Relaxed structures: Co3NiSi4

In Co3NiSi4, every Si atom was replaced by Al, Ge or Sn. Each began in the structure of Co3NiSi4, and the atoms and the lattice relaxed within its symmetry.

Co3NiAl4 (R3), relaxed in PBE (VASP):
{"group": "R3", "cell": {"a": 6.516, "c": 7.956}, "sites": [["Al", "3a", 0, 0, 0.1603], ["Al", "9b", 0.0382, 0.2699, 0.6121], ["Co", "9b", 0.0901, 0.6917, 0.0491], ["Ni", "3a", 0, 0, 0.856]]}

Co3NiGe4 (R3), relaxed in PBE (VASP):
{"group": "R3", "cell": {"a": 6.577, "c": 8.08}, "sites": [["Co", "9b", 0.0151, 0.7546, 0.6203], ["Ge", "3a", 0, 0, 0.8371], ["Ge", "9b", 0.1053, 0.3938, 0.0548], ["Ni", "3a", 0, 0, 0.1376]]}

Co3NiGe4 (R3), held on the lattice of Co3NiSi4, relaxed in PBE (VASP):
{"group": "R3", "cell": {"a": 6.278, "c": 7.728}, "sites": [["Co", "9b", 0.026, 0.7602, 0.6175], ["Ge", "3a", 0, 0, 0.8402], ["Ge", "9b", 0.1033, 0.3949, 0.0538], ["Ni", "3a", 0, 0, 0.1458]]}
